Relaxed structures: HAlO2

Biaxial strain was applied to HAlO2 in the (010) plane. Positive strain is tensile. The atoms and the rest of the lattice relaxed, so that the only stress is the imposed one.

HAlO2 (Cmc21), relaxed in LDA (SIESTA):
{"group": "Cmc2_1", "cell": {"a": 2.836, "b": 11.468, "c": 3.68}, "sites": [["Al", "4a", 0, 0.3218, 0.2435], ["H", "4a", 0, 0.0095, 0.9599], ["O", "4a", 0, 0.0715, 0.7414], ["O", "4a", 0, 0.2931, 0.744]]}

HAlO2 (Cmc21), -0.8% biaxial strain in the (010) plane, relaxed in PBE+D3(BJ) (VASP):
{"group": "Cmc2_1", "cell": {"a": 2.852, "b": 11.979, "c": 3.691}, "sites": [["Al", "4a", 0, 0.3201, 0.2492], ["H", "4a", 0, 0.0181, 0.9446], ["O", "4a", 0, 0.0761, 0.7451], ["O", "4a", 0, 0.2916, 0.7498]]}

HAlO2 (Cmc21), -0.8% biaxial strain in the (010) plane, relaxed in LDA (SIESTA):
{"group": "Cmc2_1", "cell": {"a": 2.813, "b": 11.533, "c": 3.651}, "sites": [["Al", "4a", 0, 0.322, 0.2566], ["H", "4a", 0, 0.0096, 0.5395], ["O", "4a", 0, 0.0716, 0.7589], ["O", "4a", 0, 0.2929, 0.7562]]}

HAlO2 (Cmc21), +0.8% biaxial strain in the (010) plane, relaxed in PBE+D3(BJ) (VASP):
{"group": "Cmc2_1", "cell": {"a": 2.898, "b": 11.851, "c": 3.75}, "sites": [["Al", "4a", 0, 0.3197, 0.2504], ["H", "4a", 0, 0.0176, 0.5572], ["O", "4a", 0, 0.0761, 0.7539], ["O", "4a", 0, 0.2918, 0.7498]]}

HAlO2 (Cmc21), +0.8% biaxial strain in the (010) plane, relaxed in LDA (SIESTA):
{"group": "Cmc2_1", "cell": {"a": 2.859, "b": 11.404, "c": 3.71}, "sites": [["Al", "4a", 0, 0.3216, 0.2563], ["H", "4a", 0, 0.0096, 0.5409], ["O", "4a", 0, 0.0715, 0.7583], ["O", "4a", 0, 0.2932, 0.7558]]}

HAlO2 (Cmc21), +1.6% biaxial strain in the (010) plane, relaxed in PBE+D3(BJ) (VASP) (doubtful):
{"group": "Cmc2_1", "cell": {"a": 2.921, "b": 11.791, "c": 3.78}, "sites": [["Al", "4a", 0, 0.3194, 0.2501], ["H", "4a", 0, 0.0173, 0.5582], ["O", "4a", 0, 0.0761, 0.7534], ["O", "4a", 0, 0.2919, 0.7496]]}

HAlO2 (Cmc21), +1.6% biaxial strain in the (010) plane, relaxed in LDA (SIESTA):
{"group": "Cmc2_1", "cell": {"a": 2.881, "b": 11.34, "c": 3.739}, "sites": [["Al", "4a", 0, 0.3214, 0.2561], ["H", "4a", 0, 0.0096, 0.5415], ["O", "4a", 0, 0.0714, 0.758], ["O", "4a", 0, 0.2934, 0.7557]]}

HAlO2 (Cmc21), +1.6% biaxial strain in the (010) plane, other dimensions held, relaxed in PBE+D3(BJ) (VASP):
{"group": "Cmc2_1", "cell": {"a": 2.921, "b": 11.913, "c": 3.78}, "sites": [["Al", "4a", 0, 0.3191, 0.2496], ["H", "4a", 0, 0.0187, 0.5596], ["O", "4a", 0, 0.0771, 0.7531], ["O", "4a", 0, 0.2912, 0.749]]}

HAlO2 (Cmc21), +1.6% biaxial strain in the (010) plane, other dimensions held, relaxed in LDA (SIESTA):
{"group": "Cmc2_1", "cell": {"a": 2.881, "b": 11.467, "c": 3.739}, "sites": [["Al", "4a", 0, 0.3211, 0.255], ["H", "4a", 0, 0.0109, 0.5446], ["O", "4a", 0, 0.0723, 0.7573], ["O", "4a", 0, 0.2926, 0.7545]]}
